Relaxed structures: Sc3SnO

Films of Sc3SnO with (100) faces were cut to different thicknesses. Each has the bulk's composition, and bare surfaces. Indices refer to the conventional cell of the ordered crystal (P4/mbm). The in-plane lattice was held at the bulk's, and all atoms relaxed.

Sc3SnO (P4/mbm), relaxed in PBEsol:
{"group": "P4/mbm", "cell": {"a": 6.163, "c": 4.479}, "sites": [["O", "2b", 0, 0, 0.5], ["Sc", "2a", 0, 0, 0], ["Sc", "4h", 0.2224, 0.7224, 0.5], ["Sn", "2d", 0, 0.5, 0]]}

Sc3SnO (P4/mbm), relaxed in r2SCAN+rVV10:
{"group": "P4/mbm", "cell": {"a": 6.133, "c": 4.648}, "sites": [["O", "2b", 0, 0, 0.5], ["Sc", "2a", 0, 0, 0], ["Sc", "4h", 0.2055, 0.7055, 0.5], ["Sn", "2d", 0, 0.5, 0]]}

The (100) surface of Sc3SnO (P4/mbm), 6.2 Å film, relaxed in r2SCAN:
10
Lattice="6.1462 0.0006 0 -0.0004 4.6726 0 0 0 18.8069" pbc="T T F"
Sc 4.703 2.338 6.844
Sn 0.12 0.001 7.383
O 3.157 2.338 8.131
Sc 3.132 0.001 8.323
Sc 1.177 2.337 8.785
Sc 4.251 2.338 10.022
Sc 0.059 0.001 10.484
O 0.084 2.337 10.676
Sn 3.193 0.001 11.424
Sc 1.63 2.337 11.963

The (100) surface of Sc3SnO (P4/mbm), 6.2 Å film, relaxed in PBEsol (doubtful: this method may have relaxed the cell to another structure than the given one):
10
Lattice="6.1611 0.0006 0 -0.0004 4.4842 0 0 0 18.8069" pbc="T T F"
Sc 4.75 2.243 6.607
Sc 3.043 0.001 7.827
Sn 6.084 0.002 7.901
O 3.189 2.243 7.899
Sc 1.416 2.243 9.113
Sc 4.497 2.243 9.694
Sn 3.003 0.001 10.906
O 0.108 2.243 10.908
Sc 6.123 0.002 10.979
Sc 1.669 2.243 12.2

The (100) surface of Sc3SnO (P4/mbm), 6.2 Å film, relaxed in r2SCAN+rVV10:
10
Lattice="6.1288 0.0006 0 -0.0004 4.656 0 0 0 18.8069" pbc="T T F"
Sc 4.687 2.329 6.822
Sn 0.111 0.001 7.42
O 3.151 2.329 8.123
Sc 3.123 0.001 8.297
Sc 1.184 2.329 8.802
Sc 4.248 2.329 10.005
Sc 0.058 0.001 10.51
O 0.087 2.329 10.684
Sn 3.175 0.001 11.387
Sc 1.623 2.329 11.985

The (100) surface of Sc3SnO (P4/mbm), 9.2 Å film, relaxed in r2SCAN:
15
Lattice="6.1462 0.0006 0 -0.0004 4.6726 0 0 0 21.885" pbc="T T F"
Sc 4.586 2.338 6.657
Sn 5.973 0.002 7.809
O 3.037 2.338 7.94
Sc 2.9 0.001 7.975
Sc 1.216 2.338 9.055
Sc 4.324 2.338 9.721
Sc 0 0.001 10.942
Sn 3.073 0.001 10.942
O -0.001 2.338 10.942
Sc 1.821 2.338 12.164
Sc 4.929 2.338 12.83
Sc 3.245 0.002 13.91
O 3.107 2.338 13.945
Sn 0.172 0.001 14.076
Sc 1.559 2.338 15.228

The (100) surface of Sc3SnO (P4/mbm), 9.2 Å film, relaxed in PBEsol:
15
Lattice="6.1611 0.0006 0 -0.0004 4.4842 0 0 0 21.885" pbc="T T F"
Sc 4.575 2.244 6.599
Sn 5.981 0.002 7.847
Sc 2.923 0.001 7.938
O 3.03 2.244 7.886
Sc 1.3 2.243 9.145
Sc 4.428 2.244 9.62
Sc 0 0.001 10.942
Sn 3.08 0.001 10.942
O -0.001 2.243 10.942
Sc 1.732 2.243 12.265
Sc 4.86 2.244 12.74
Sc 3.237 0.002 13.947
Sn 0.179 0.001 14.038
O 3.13 2.244 13.999
Sc 1.585 2.243 15.286

The (100) surface of Sc3SnO (P4/mbm), 9.2 Å film, relaxed in r2SCAN+rVV10:
15
Lattice="6.1288 0.0006 0 -0.0004 4.656 0 0 0 21.885" pbc="T T F"
Sc 4.573 2.33 6.65
Sn 5.951 0.002 7.823
O 3.029 2.329 7.939
Sc 2.89 0.001 7.975
Sc 1.214 2.329 9.065
Sc 4.314 2.33 9.717
Sc 0 0.001 10.942
Sn 3.064 0.001 10.942
O -0.001 2.329 10.942
Sc 1.813 2.329 12.168
Sc 4.913 2.33 12.82
Sc 3.238 0.001 13.91
O 3.099 2.329 13.946
Sn 0.177 0.001 14.062
Sc 1.555 2.329 15.235

The (100) surface of Sc3SnO (P4/mbm), 12.3 Å film, relaxed in r2SCAN:
20
Lattice="6.1462 0.0006 0 -0.0004 4.6726 0 0 0 24.9629" pbc="T T F"
Sc 4.66 2.338 6.655
Sn 6.044 0.002 7.824
O 3.109 2.338 7.934
Sc 2.974 0.002 7.963
Sc 1.301 2.338 9.077
Sc 4.4 2.338 9.714
Sn 3.129 0.002 10.942
O 0.073 2.338 10.918
Sc 0.076 0.002 10.998
Sc 1.886 2.338 12.189
Sc 4.959 2.338 12.774
Sn 0.056 0.002 14.021
Sc 3.149 0.002 13.965
O 3.146 2.338 14.045
Sc 1.327 2.338 15.249
Sc 4.374 2.338 15.886
Sc 6.047 0.002 17
O 0.036 2.338 17.029
Sn 2.971 0.002 17.139
Sc 1.587 2.338 18.307

The (100) surface of Sc3SnO (P4/mbm), 12.3 Å film, relaxed in PBEsol:
20
Lattice="6.1611 0.0006 0 -0.0004 4.4842 0 0 0 24.9629" pbc="T T F"
Sc 4.653 2.244 6.605
Sc 2.99 0.002 7.919
Sn 6.053 0.002 7.866
O 3.098 2.244 7.874
Sc 1.385 2.244 9.169
Sc 4.501 2.244 9.614
Sn 3.119 0.002 10.913
O 0.072 2.244 10.928
Sc 0.06 0.001 11.007
Sc 1.788 2.244 12.287
Sc 4.868 2.244 12.676
Sn 0.039 0.001 14.05
Sc 3.14 0.002 13.956
O 3.153 2.244 14.035
Sc 1.42 2.244 15.35
Sc 4.466 2.244 15.794
Sc 6.07 0.002 17.043
Sn 2.973 0.002 17.097
O 0.017 2.244 17.089
Sc 1.573 2.244 18.358

The (100) surface of Sc3SnO (P4/mbm), 12.3 Å film, relaxed in r2SCAN+rVV10:
20
Lattice="6.1288 0.0006 0 -0.0004 4.656 0 0 0 24.9629" pbc="T T F"
Sc 4.651 2.33 6.654
Sn 6.023 0.002 7.845
O 3.101 2.33 7.936
Sc 2.965 0.002 7.964
Sc 1.301 2.33 9.091
Sc 4.391 2.33 9.713
Sn 3.118 0.002 10.94
O 0.073 2.329 10.924
Sc 0.073 0.002 11.007
Sc 1.877 2.33 12.194
Sc 4.942 2.33 12.768
Sn 0.053 0.001 14.023
Sc 3.137 0.002 13.956
O 3.137 2.33 14.039
Sc 1.327 2.33 15.25
Sc 4.366 2.33 15.872
Sc 6.029 0.002 16.999
O 0.037 2.329 17.027
Sn 2.958 0.002 17.118
Sc 1.587 2.33 18.309
